Relaxed structures: AlTiNbO6

In AlTiNbO6, one Al atom in 4 was replaced by Ge or Cd. All runs used one cell of 36 atoms, in which the atoms and the lattice relaxed.

AlTiNbO6 (Cc), relaxed in HSE06:
{"group": "Cc", "cell": {"a": 12.216, "b": 7.791, "c": 5.344, "beta": 110.15}, "sites": [["Al", "4a", 0.2654, 0.0887, 0.2832], ["Nb", "4a", 0.2486, 0.3502, 0.7903], ["O", "4a", 0.0981, 0.275, 0.735], ["O", "4a", 0.1067, 0.0736, 0.1422], ["O", "4a", 0.2266, 0.4392, 0.44], ["O", "4a", 0.2911, 0.1069, 0.6299], ["O", "4a", 0.3284, 0.2408, 0.1315], ["O", "4a", 0.4225, 0.4346, 0.8694], ["Ti", "4a", 0.0125, 0.081, 0.7283]]}

AlTiNbO6 (Cc), relaxed in PBEsol:
{"group": "Cc", "cell": {"a": 12.23, "b": 7.739, "c": 5.34, "beta": 110.6}, "sites": [["Al", "4a", 0.2641, 0.0936, 0.284], ["Nb", "4a", 0.2499, 0.3491, 0.7862], ["O", "4a", 0.0985, 0.2772, 0.7387], ["O", "4a", 0.105, 0.0748, 0.1419], ["O", "4a", 0.2267, 0.434, 0.4325], ["O", "4a", 0.2908, 0.1056, 0.6343], ["O", "4a", 0.3328, 0.2444, 0.1382], ["O", "4a", 0.4218, 0.4315, 0.8646], ["Ti", "4a", 0.0104, 0.084, 0.7296]]}

AlTiNbO6 (Cc), relaxed in r2SCAN:
{"group": "Cc", "cell": {"a": 12.236, "b": 7.79, "c": 5.346, "beta": 110.45}, "sites": [["Al", "4a", 0.2655, 0.0907, 0.2844], ["Nb", "4a", 0.249, 0.3498, 0.7878], ["O", "4a", 0.0974, 0.2769, 0.7351], ["O", "4a", 0.1068, 0.0741, 0.1433], ["O", "4a", 0.226, 0.4362, 0.4344], ["O", "4a", 0.2915, 0.1055, 0.6324], ["O", "4a", 0.3303, 0.243, 0.1363], ["O", "4a", 0.422, 0.4331, 0.8667], ["Ti", "4a", 0.0116, 0.0827, 0.7296]]}

AlTiNbO6 (Cc), relaxed in r2SCAN+rVV10:
{"group": "Cc", "cell": {"a": 12.166, "b": 7.732, "c": 5.328, "beta": 110.91}, "sites": [["Al", "4a", 0.2657, 0.0938, 0.2856], ["Nb", "4a", 0.2493, 0.3498, 0.7831], ["O", "4a", 0.0966, 0.2805, 0.7371], ["O", "4a", 0.106, 0.0743, 0.1438], ["O", "4a", 0.2251, 0.4323, 0.4276], ["O", "4a", 0.2923, 0.1048, 0.6357], ["O", "4a", 0.3335, 0.2457, 0.1403], ["O", "4a", 0.4215, 0.4313, 0.864], ["Ti", "4a", 0.01, 0.0862, 0.7327]]}

Ge substituting for Al in AlTiNbO6 (Cc), 1 in 4, spin-polarized, relaxed in HSE06:
36
Lattice="-4.1305 -3.9662 -5.134 -4.095 3.9302 -5.1352 8.0878 3.986 -4.8476" pbc="T T T"
Ti -0.582 3.203 -13.975
O -0.169 3.31 -11.963
O 2.169 4.764 -11.903
Ge 1.426 3.275 -11.202
O 0.646 0.511 -10.38
O -4.606 1.756 -9.551
O -7.24 0.451 -9.543
O 1.219 3.242 -9.457
O -1.061 4.665 -9.303
O 1.755 5.971 -9.322
O -1.332 1.885 -8.857
Ti -2.3 3.454 -8.92
Al -5.61 0.545 -8.804
O 4.744 5.732 -8.837
Al 0.63 4.774 -8.652
Nb 0.307 1.074 -8.575
O 2.266 0.587 -8.28
O -0.266 -0.514 -7.862
O -5.58 -1.902 -7.029
O 0.694 2.033 -6.857
O 0.285 4.793 -6.897
O -2.004 3.385 -6.838
O -2.391 -1.815 -6.429
Ti 2.459 0.777 -6.362
O 3.811 2.147 -6.291
Nb -0.665 -1.275 -6.054
Al -0.335 3.26 -6.136
Nb 5.422 2.875 -6.001
O 1.262 -0.532 -5.556
O 7.396 3.465 -5.558
O -1.239 0.409 -5.375
O -0.763 3.028 -4.413
Nb -1.637 1.144 -3.682
O 0.3 0.505 -3.096
O -2.239 -0.467 -2.887
Ti 0.747 0.585 -1.256

Ge substituting for Al in AlTiNbO6 (Cc), 1 in 4, spin-polarized, relaxed in PBEsol:
36
Lattice="-4.1053 -3.9247 -5.0833 -4.0802 3.9025 -5.0868 8.1048 3.9416 -4.8511" pbc="T T T"
Ti -0.598 3.073 -13.891
O -0.201 3.272 -11.84
O 2.163 4.732 -11.816
Ge 1.433 3.205 -11.119
O 0.734 0.527 -10.342
O -7.225 0.483 -9.466
O -4.553 1.791 -9.454
O 1.234 3.193 -9.354
O -1.048 4.635 -9.281
O 1.824 5.919 -9.229
O -1.294 1.863 -8.771
Ti -2.297 3.404 -8.847
O 4.798 5.704 -8.761
Al -5.602 0.588 -8.725
Nb 0.385 1.081 -8.552
Al 0.63 4.763 -8.595
O 2.355 0.637 -8.192
O -0.183 -0.553 -7.868
O -5.525 -1.887 -6.926
O -1.977 3.344 -6.775
O 0.306 4.746 -6.839
O 0.805 1.997 -6.743
O -2.368 -1.768 -6.438
Ti 2.481 0.807 -6.334
O 3.776 2.12 -6.194
Nb -0.623 -1.247 -6.052
Nb 5.482 2.833 -6.052
Al -0.306 3.21 -6.084
O 1.295 -0.513 -5.578
O 7.399 3.369 -5.593
O -1.212 0.473 -5.411
O -0.732 3.023 -4.349
Nb -1.555 1.155 -3.683
O 0.272 0.468 -3.09
O -2.285 -0.487 -2.929
Ti 0.757 0.592 -1.211

Ge substituting for Al in AlTiNbO6 (Cc), 1 in 4, spin-polarized, relaxed in r2SCAN:
36
Lattice="-4.1069 -3.9545 -5.0903 -4.0791 3.9282 -5.0928 8.1019 3.9719 -4.8531" pbc="T T T"
Ti -0.605 3.1 -13.897
O -0.165 3.288 -11.86
O 2.182 4.753 -11.833
Ge 1.456 3.243 -11.133
O 0.707 0.525 -10.349
O -7.207 0.475 -9.471
O -4.568 1.794 -9.465
O 1.251 3.229 -9.38
O -1.028 4.655 -9.275
O 1.803 5.96 -9.236
Ti -2.285 3.434 -8.859
O -1.306 1.875 -8.796
O 4.794 5.736 -8.794
Al -5.587 0.58 -8.732
Al 0.65 4.772 -8.599
Nb 0.368 1.086 -8.543
O 2.344 0.631 -8.226
O -0.211 -0.539 -7.864
O -5.536 -1.907 -6.932
O 0.763 2.028 -6.772
O -1.971 3.381 -6.777
O 0.31 4.78 -6.849
O -2.379 -1.787 -6.433
Ti 2.483 0.787 -6.346
O 3.777 2.147 -6.238
Nb -0.64 -1.262 -6.051
Al -0.302 3.25 -6.086
Nb 5.449 2.868 -6.047
O 1.29 -0.523 -5.574
O 7.398 3.405 -5.581
O -1.216 0.457 -5.399
O -0.73 3.047 -4.358
Nb -1.569 1.161 -3.68
O 0.288 0.483 -3.092
O -2.272 -0.482 -2.922
Ti 0.749 0.59 -1.204

Ge substituting for Al in AlTiNbO6 (Cc), 1 in 4, spin-polarized, relaxed in r2SCAN+rVV10:
36
Lattice="-4.0789 -3.9288 -5.0457 -4.0491 3.8987 -5.047 8.0986 3.9454 -4.852" pbc="T T T"
Ti -0.562 3.067 -13.798
O -0.117 3.252 -11.778
O 2.225 4.715 -11.747
Ge 1.506 3.195 -11.057
O 0.746 0.544 -10.318
O -7.157 0.487 -9.379
O -4.505 1.797 -9.383
O 1.279 3.193 -9.306
O -1.003 4.615 -9.21
O 1.842 5.917 -9.176
Ti -2.26 3.388 -8.789
O 4.813 5.688 -8.753
O -1.292 1.831 -8.73
Al -5.536 0.596 -8.647
Nb 0.404 1.079 -8.507
Al 0.673 4.745 -8.542
O 2.376 0.643 -8.192
O -0.17 -0.565 -7.847
O -5.463 -1.917 -6.851
O 0.334 4.746 -6.794
O 0.792 2.01 -6.722
O -1.952 3.363 -6.719
O -2.364 -1.749 -6.4
Ti 2.494 0.786 -6.31
O 3.783 2.14 -6.202
Nb -0.613 -1.252 -6.032
Nb 5.463 2.852 -6.049
Al -0.285 3.22 -6.037
O 1.306 -0.531 -5.56
O 7.398 3.373 -5.579
O -1.19 0.486 -5.401
O -0.708 3.032 -4.308
Nb -1.541 1.15 -3.674
O 0.289 0.472 -3.086
O -2.262 -0.506 -2.932
Ti 0.731 0.613 -1.19

Cd substituting for Al in AlTiNbO6 (Cc), 1 in 4, spin-polarized, relaxed in HSE06:
36
Lattice="-4.0667 -3.8706 -5.1373 -4.1267 3.9444 -5.1449 8.1515 3.8476 -4.9729" pbc="T T T"
Ti -0.246 3.468 -14.03
O 2.42 5.002 -12.141
O -0.03 3.365 -11.998
Cd 1.99 3.232 -10.897
O 0.837 0.451 -10.493
O 1.518 5.58 -9.614
O -7.159 0.814 -9.497
O -4.313 2.036 -9.545
O -1.127 4.396 -9.506
Ti -2.513 3.116 -9.078
O -1.367 1.679 -9.036
Al -5.457 0.874 -8.877
O 1.105 2.938 -8.945
O 4.861 5.807 -8.897
Nb 0.399 1.081 -8.848
Al 0.429 4.588 -8.652
O 2.319 0.486 -8.214
O -0.207 -0.524 -7.958
O -5.024 -1.966 -7.087
O -2.227 3.284 -7.028
O 0.087 4.738 -6.927
O 0.495 1.962 -6.776
O 3.808 2.114 -6.465
O -2.277 -1.827 -6.42
Ti 2.82 0.515 -6.369
Nb -0.588 -1.103 -6.211
Nb 5.558 2.572 -6.168
Al -0.645 3.265 -6.211
O 1.356 -0.587 -5.806
O 7.432 3.405 -5.559
O -1.2 0.545 -5.46
O -0.86 3.192 -4.463
Nb -1.601 1.226 -3.676
O 0.36 0.497 -3.34
O -2.262 -0.328 -2.902
Ti 0.552 0.691 -1.503

Cd substituting for Al in AlTiNbO6 (Cc), 1 in 4, spin-polarized, relaxed in PBEsol:
36
Lattice="-4.0892 -3.8285 -5.099 -4.1287 3.8954 -5.1186 8.2151 3.8325 -4.9705" pbc="T T T"
Ti -0.214 3.441 -13.96
O 2.46 4.941 -12.085
O -0.02 3.36 -11.937
Cd 1.951 3.214 -10.833
O 0.896 0.513 -10.474
O 1.575 5.526 -9.584
O -7.177 0.808 -9.47
O -4.3 2.031 -9.477
O -1.134 4.401 -9.461
O -1.371 1.636 -8.982
Ti -2.504 3.1 -9.03
O 1.09 2.948 -8.869
O 4.932 5.754 -8.852
Al -5.475 0.875 -8.829
Nb 0.402 1.061 -8.778
Al 0.417 4.63 -8.597
O 2.343 0.496 -8.211
O -0.159 -0.632 -7.992
O -5.047 -1.932 -6.998
O -2.211 3.242 -6.99
O 0.094 4.678 -6.853
O 0.541 1.876 -6.79
O 3.826 2.155 -6.452
O -2.281 -1.763 -6.358
Ti 2.809 0.581 -6.356
Nb -0.551 -1.105 -6.185
Nb 5.604 2.598 -6.17
Al -0.601 3.136 -6.196
O 1.385 -0.59 -5.8
O 7.495 3.373 -5.558
O -1.152 0.606 -5.477
O -0.833 3.142 -4.432
Nb -1.559 1.237 -3.651
O 0.382 0.531 -3.32
O -2.23 -0.369 -2.927
Ti 0.571 0.693 -1.45

Cd substituting for Al in AlTiNbO6 (Cc), 1 in 4, spin-polarized, relaxed in r2SCAN:
36
Lattice="-4.0755 -3.8577 -5.1181 -4.1337 3.9306 -5.1268 8.1995 3.8376 -4.9803" pbc="T T T"
Ti -0.221 3.451 -13.992
O 2.456 4.965 -12.113
O -0.01 3.363 -11.96
Cd 1.99 3.205 -10.861
O 0.885 0.493 -10.508
O 1.549 5.569 -9.587
O -7.166 0.813 -9.472
O -4.318 2.039 -9.503
O -1.118 4.404 -9.474
O -1.365 1.654 -9.019
Ti -2.509 3.106 -9.048
O 1.107 2.947 -8.9
O 4.899 5.777 -8.885
Al -5.465 0.874 -8.844
Nb 0.415 1.07 -8.83
Al 0.436 4.606 -8.621
O 2.343 0.489 -8.216
O -0.179 -0.581 -7.99
O -5.039 -1.959 -7.044
O -2.215 3.264 -7
O 0.093 4.712 -6.89
O 0.515 1.922 -6.77
O 3.827 2.137 -6.464
O -2.282 -1.793 -6.401
Ti 2.831 0.544 -6.359
Nb -0.566 -1.104 -6.208
Nb 5.603 2.575 -6.175
Al -0.621 3.213 -6.196
O 1.378 -0.592 -5.808
O 7.478 3.385 -5.567
O -1.171 0.584 -5.485
O -0.849 3.18 -4.445
Nb -1.585 1.229 -3.672
O 0.379 0.516 -3.338
O -2.245 -0.36 -2.927
Ti 0.565 0.694 -1.48

Cd substituting for Al in AlTiNbO6 (Cc), 1 in 4, spin-polarized, relaxed in r2SCAN+rVV10:
36
Lattice="-4.0436 -3.8265 -5.073 -4.0979 3.898 -5.0836 8.1913 3.8113 -4.9845" pbc="T T T"
Ti -0.173 3.414 -13.901
O 2.509 4.92 -12.044
O 0.04 3.35 -11.884
Cd 2.04 3.188 -10.772
O 0.92 0.525 -10.486
O 1.601 5.529 -9.541
O -7.109 0.804 -9.396
O -4.257 2.034 -9.426
O -1.088 4.388 -9.414
Ti -2.479 3.07 -8.981
O -1.338 1.62 -8.95
O 4.9 5.707 -8.864
Al -5.411 0.876 -8.77
Nb 0.452 1.058 -8.796
O 1.124 2.935 -8.832
Al 0.463 4.608 -8.563
O 2.356 0.48 -8.191
O -0.145 -0.625 -7.987
O -5.009 -1.944 -6.978
O -2.182 3.224 -6.944
O 0.118 4.669 -6.831
O 0.578 1.882 -6.718
O 3.822 2.153 -6.451
O -2.264 -1.751 -6.345
Ti 2.835 0.562 -6.322
Nb -0.534 -1.089 -6.192
Nb 5.61 2.566 -6.181
Al -0.582 3.154 -6.153
O 1.401 -0.603 -5.793
O 7.464 3.365 -5.57
O -1.13 0.616 -5.485
O -0.822 3.15 -4.404
Nb -1.56 1.222 -3.655
O 0.395 0.531 -3.323
O -2.217 -0.39 -2.94
Ti 0.569 0.693 -1.458
